Relaxed structures: In5AsAlP7

Biaxial strain was applied to In5AsAlP7 in the (0001) plane. Positive strain is tensile. Indices refer to the conventional cell of the ordered crystal (R3m). The atoms and the rest of the lattice relaxed, so that the only stress is the imposed one.

In5AsAlP7 (R3m), -1% biaxial strain in the (0001) plane, relaxed in r2SCAN (VASP):
{"group": "R3m", "cell": {"a": 4.15, "c": 67.979}, "sites": [["Al", "3a", 0, 0, 0.4314], ["As", "3a", 0, 0, 0.8531], ["In", "3a", 0, 0, 0.0001], ["In", "3a", 0, 0, 0.1455], ["In", "3a", 0, 0, 0.2831], ["In", "3a", 0, 0, 0.5661], ["In", "3a", 0, 0, 0.7172], ["P", "3a", 0, 0, 0.0376], ["P", "3a", 0, 0, 0.1833], ["P", "3a", 0, 0, 0.3206], ["P", "3a", 0, 0, 0.4661], ["P", "3a", 0, 0, 0.6035], ["P", "3a", 0, 0, 0.755], ["P", "3a", 0, 0, 0.8874]]}

In5AsAlP7 (R3m), -1% biaxial strain in the (0001) plane, relaxed in PBEsol (VASP):
{"group": "R3m", "cell": {"a": 4.136, "c": 67.582}, "sites": [["Al", "3a", 0, 0, 0.5686], ["As", "3a", 0, 0, 0.1471], ["In", "3a", 0, 0, 0.2828], ["In", "3a", 0, 0, 0.4341], ["In", "3a", 0, 0, 0.717], ["In", "3a", 0, 0, 0.8544], ["In", "3a", 0, 0, 0.9999], ["P", "3a", 0, 0, 0.1127], ["P", "3a", 0, 0, 0.245], ["P", "3a", 0, 0, 0.3965], ["P", "3a", 0, 0, 0.5337], ["P", "3a", 0, 0, 0.6794], ["P", "3a", 0, 0, 0.8165], ["P", "3a", 0, 0, 0.9624]]}

In5AsAlP7 (R3m), -2% biaxial strain in the (0001) plane, relaxed in r2SCAN (VASP):
{"group": "R3m", "cell": {"a": 4.108, "c": 68.378}, "sites": [["Al", "3a", 0, 0, 0.4315], ["As", "3a", 0, 0, 0.8531], ["In", "3a", 0, 0, 0.0003], ["In", "3a", 0, 0, 0.1456], ["In", "3a", 0, 0, 0.2833], ["In", "3a", 0, 0, 0.5662], ["In", "3a", 0, 0, 0.7173], ["P", "3a", 0, 0, 0.0375], ["P", "3a", 0, 0, 0.1832], ["P", "3a", 0, 0, 0.3205], ["P", "3a", 0, 0, 0.466], ["P", "3a", 0, 0, 0.6034], ["P", "3a", 0, 0, 0.7549], ["P", "3a", 0, 0, 0.8871]]}

In5AsAlP7 (R3m), -2% biaxial strain in the (0001) plane, relaxed in PBEsol (VASP):
{"group": "R3m", "cell": {"a": 4.094, "c": 68.024}, "sites": [["Al", "3a", 0, 0, 0.5685], ["As", "3a", 0, 0, 0.1471], ["In", "3a", 0, 0, 0.2827], ["In", "3a", 0, 0, 0.4339], ["In", "3a", 0, 0, 0.7168], ["In", "3a", 0, 0, 0.8542], ["In", "3a", 0, 0, 0.9997], ["P", "3a", 0, 0, 0.1129], ["P", "3a", 0, 0, 0.2451], ["P", "3a", 0, 0, 0.3966], ["P", "3a", 0, 0, 0.5339], ["P", "3a", 0, 0, 0.6795], ["P", "3a", 0, 0, 0.8166], ["P", "3a", 0, 0, 0.9625]]}

In5AsAlP7 (R3m), -3% biaxial strain in the (0001) plane, relaxed in r2SCAN (VASP):
{"group": "R3m", "cell": {"a": 4.066, "c": 68.789}, "sites": [["Al", "3a", 0, 0, 0.4316], ["As", "3a", 0, 0, 0.8532], ["In", "3a", 0, 0, 0.0005], ["In", "3a", 0, 0, 0.1458], ["In", "3a", 0, 0, 0.2835], ["In", "3a", 0, 0, 0.5664], ["In", "3a", 0, 0, 0.7175], ["P", "3a", 0, 0, 0.0374], ["P", "3a", 0, 0, 0.1831], ["P", "3a", 0, 0, 0.3204], ["P", "3a", 0, 0, 0.4658], ["P", "3a", 0, 0, 0.6033], ["P", "3a", 0, 0, 0.7548], ["P", "3a", 0, 0, 0.887]]}

In5AsAlP7 (R3m), -3% biaxial strain in the (0001) plane, relaxed in PBEsol (VASP):
{"group": "R3m", "cell": {"a": 4.053, "c": 68.534}, "sites": [["Al", "3a", 0, 0, 0.5686], ["As", "3a", 0, 0, 0.147], ["In", "3a", 0, 0, 0.2825], ["In", "3a", 0, 0, 0.4335], ["In", "3a", 0, 0, 0.7165], ["In", "3a", 0, 0, 0.8542], ["In", "3a", 0, 0, 0.9995], ["P", "3a", 0, 0, 0.113], ["P", "3a", 0, 0, 0.2453], ["P", "3a", 0, 0, 0.3967], ["P", "3a", 0, 0, 0.5341], ["P", "3a", 0, 0, 0.6796], ["P", "3a", 0, 0, 0.8169], ["P", "3a", 0, 0, 0.9626]]}

In5AsAlP7 (R3m), -3% biaxial strain in the (0001) plane, other dimensions held, relaxed in r2SCAN (VASP):
{"group": "R3m", "cell": {"a": 4.066, "c": 67.594}, "sites": [["Al", "3a", 0, 0, 0.4315], ["As", "3a", 0, 0, 0.8529], ["In", "3a", 0, 0, 0.0004], ["In", "3a", 0, 0, 0.1457], ["In", "3a", 0, 0, 0.2833], ["In", "3a", 0, 0, 0.5661], ["In", "3a", 0, 0, 0.7175], ["P", "3a", 0, 0, 0.0376], ["P", "3a", 0, 0, 0.1833], ["P", "3a", 0, 0, 0.3205], ["P", "3a", 0, 0, 0.466], ["P", "3a", 0, 0, 0.6034], ["P", "3a", 0, 0, 0.755], ["P", "3a", 0, 0, 0.8871]]}

In5AsAlP7 (R3m), -3% biaxial strain in the (0001) plane, other dimensions held, relaxed in PBEsol (VASP):
{"group": "R3m", "cell": {"a": 4.053, "c": 67.174}, "sites": [["Al", "3a", 0, 0, 0.5686], ["As", "3a", 0, 0, 0.1474], ["In", "3a", 0, 0, 0.2825], ["In", "3a", 0, 0, 0.434], ["In", "3a", 0, 0, 0.7168], ["In", "3a", 0, 0, 0.8542], ["In", "3a", 0, 0, 0.9997], ["P", "3a", 0, 0, 0.113], ["P", "3a", 0, 0, 0.2449], ["P", "3a", 0, 0, 0.3967], ["P", "3a", 0, 0, 0.5338], ["P", "3a", 0, 0, 0.6795], ["P", "3a", 0, 0, 0.8165], ["P", "3a", 0, 0, 0.9624]]}
